Relaxed structures: CdZnNb2S7

In CdZnNb2S7, every S atom was replaced by O, Se or Te. Each began in the structure of CdZnNb2S7, and the atoms and the lattice relaxed within its symmetry.

CdZnNb2O7 (C2), relaxed in PBEsol (VASP):
{"group": "C2", "cell": {"a": 6.587, "b": 9.054, "c": 5.358, "beta": 99.81}, "sites": [["Cd", "2b", 0, 0.3015, 0.5], ["Nb", "4c", 0.2463, 0.5019, 0.1062], ["O", "2a", 0, 0.0469, 0], ["O", "4c", 0.0675, 0.4885, 0.7874], ["O", "4c", 0.1953, 0.8266, 0.733], ["O", "4c", 0.2441, 0.662, 0.3265], ["Zn", "2b", 0, 0.6935, 0.5]]}

CdZnNb2Se7 (C2), held on the lattice of CdZnNb2S7, relaxed in PBEsol (VASP):
{"group": "C2", "cell": {"a": 7.465, "b": 10.782, "c": 6.41, "beta": 98.34}, "sites": [["Cd", "2b", 0, 0.2972, 0.5], ["Nb", "4c", 0.2379, 0.5062, 0.1147], ["Se", "2a", 0, 0.1146, 0], ["Se", "4c", 0.0815, 0.4785, 0.7615], ["Se", "4c", 0.1394, 0.807, 0.8462], ["Se", "4c", 0.2377, 0.1287, 0.5516], ["Zn", "2b", 0, 0.7473, 0.5]]}
